Relaxed structures: CrB4

Films of CrB4 with (110) faces were cut to different thicknesses. Each has the bulk's composition, and bare surfaces. The in-plane lattice was held at the bulk's, and all atoms relaxed.

CrB4 (Immm), relaxed in PBEsol (VASP):
{"group": "Immm", "cell": {"a": 2.829, "b": 4.71, "c": 5.464}, "sites": [["B", "8l", 0, 0.1959, 0.3423], ["Cr", "2a", 0, 0, 0]]}

The (110) surface of CrB4 (Immm), 4.9 Å film, relaxed in PBEsol (VASP):
10
Lattice="3.8743 -0.0001 0 -0.0211 3.8743 0 0 0 16.3754" pbc="T T F"
B 0.893 0.27 6.629
B 3.588 2.979 6.629
Cr 2.842 1.026 7.043
B 0.848 1.803 7.364
B 2.055 3.017 7.364
B 2.594 0.066 9.011
B 3.801 1.28 9.011
Cr 1.807 2.056 9.332
B 1.062 0.103 9.746
B 3.756 2.812 9.746

The (110) surface of CrB4 (Immm), 7.3 Å film, relaxed in PBEsol (VASP):
15
Lattice="3.8743 -0.0001 0 -0.0211 3.8743 0 0 0 18.8007" pbc="T T F"
B 0.884 0.278 6.625
B 3.58 2.989 6.625
Cr 2.836 1.033 7.056
B 0.84 1.814 7.37
B 2.044 3.025 7.37
B 2.577 0.068 8.929
B 3.799 1.297 8.929
Cr 1.808 2.055 9.4
B 1.06 0.168 9.872
B 3.691 2.814 9.872
B 1.572 1.085 11.431
B 2.776 2.296 11.431
Cr 0.78 3.077 11.745
B 0.036 1.121 12.176
B 2.732 3.832 12.176

The (110) surface of CrB4 (Immm), 9.7 Å film, relaxed in PBEsol (VASP):
20
Lattice="3.8743 -0.0001 0 -0.0211 3.8743 0 0 0 21.2261" pbc="T T F"
B 0.881 0.281 6.616
B 3.577 2.992 6.616
Cr 2.833 1.036 7.062
B 0.838 1.817 7.358
B 2.041 3.027 7.358
B 2.572 0.073 8.922
B 3.794 1.302 8.922
Cr 1.804 2.059 9.417
B 1.047 0.174 9.873
B 3.685 2.826 9.873
B 1.557 1.089 11.353
B 2.772 2.311 11.353
Cr 0.779 3.079 11.809
B 0.032 1.19 12.304
B 2.663 3.836 12.304
B 0.542 2.111 13.868
B 1.745 3.321 13.868
Cr 3.645 0.228 14.164
B 1.723 0.982 14.61
B 2.88 2.146 14.61
